Relaxed structures: PtFe

Shear strain was applied to PtFe between [0001] and [1-100]. The strain is the decrease of the right angle between them, in hundredths of a radian. Indices refer to the conventional cell of the ordered crystal (R-3m). On the cubic axes of the simpler crystal in which Fe and Pt aren't told apart, [0001] is of the type <111> and [1-100] is of the type <211>. Only the atoms relaxed in the strained cells.

PtFe (R-3m), +1.5% shear strain between [0001] and [1-100], spin-polarized, relaxed in PBE:
{"group": "C2/m", "cell": {"a": 4.725, "b": 2.728, "c": 4.633, "beta": 109.01}, "sites": [["Fe", "2a", 0, 0, 0], ["Pt", "2d", 0, 0.5, 0.5]]}

PtFe (R-3m), +3% shear strain between [0001] and [1-100], spin-polarized, relaxed in PBE:
{"group": "C2/m", "cell": {"a": 4.725, "b": 2.728, "c": 4.611, "beta": 108.25}, "sites": [["Fe", "2a", 0, 0, 0], ["Pt", "2d", 0, 0.5, 0.5]]}

PtFe (R-3m), +4.5% shear strain between [0001] and [1-100], spin-polarized, relaxed in PBE:
{"group": "C2/m", "cell": {"a": 4.726, "b": 2.728, "c": 4.589, "beta": 107.48}, "sites": [["Fe", "2a", 0, 0, 0], ["Pt", "2d", 0, 0.5, 0.5]]}
